HfZr3V4N4 (I4mm)

This crystal was modelled from ZrTaN (P4/nmm) by replacing 25% of the Zr by Hf in an ordered pattern, then replacing Ta by V.

Method
Structure relaxed by r2SCAN in a DFT program. Relaxed separately: PBEsol and the machine-learned potential MACE-MPA-0.

Computing times, on virtual CPUs of a shared AMD EPYC server
Method | k-points | One run
r2SCAN | 7×7×7 | 72 s on 1 CPU
PBEsol | 7×7×7 | 39 s on 1 CPU
r2SCAN+SOC | 7×7×7 | 2.1 min on 2 CPUs
MACE-MPA-0 | n/a | under 1 s on 1 CPU
One run is the wall time to compute the 12-atom cell from scratch, at fixed geometry with those k-points, plus any analysis of its bands, orbitals and charges, which differs between methods.

The density of states is a broadened average over interpolated bands, and can be 20% or more from the value at the Fermi level itself.

Structure
{"space_group": "I4mm (No. 107)", "abc_angstrom": [4.555, 4.555, 14.642], "angles": [90, 90, 90], "sites": [["N", "2a", 0, 0, 0.1748], ["N", "2a", 0, 0, 0.677], ["N", "4b", 0, 0.5, 0.3247], ["Hf", "2a", 0, 0, 0.8307], ["Zr", "2a", 0, 0, 0.3306], ["Zr", "4b", 0, 0.5, 0.1691], ["V", "2a", 0, 0, 0.0354], ["V", "2a", 0, 0, 0.5362], ["V", "4b", 0, 0.5, 0.4638]]}

Stability
At 0 K, r2SCAN finds no imaginary vibration at the zone centre.

Properties
Formation energy (eV/atom): r2SCAN gives −1.359, PBEsol gives −1.328, MACE-MPA-0 gives −1.230
Volume per atom (Å³): r2SCAN gives 12.66, PBEsol gives 12.41, MACE-MPA-0 gives 12.78
Bulk modulus (GPa): PBEsol gives 236, MACE-MPA-0 gives 236
Density of states within 0.4 eV of E_F (states/eV per atom): r2SCAN gives 0.42, PBEsol gives 0.47
Shear modulus (GPa): PBEsol gives 142, MACE-MPA-0 gives 126
Debye temperature from elasticity (K): PBEsol gives 603, MACE-MPA-0 gives 573
Highest phonon at Γ (cm⁻¹): r2SCAN gives 543, PBEsol gives 560, MACE-MPA-0 gives 531

It has no band gap in r2SCAN.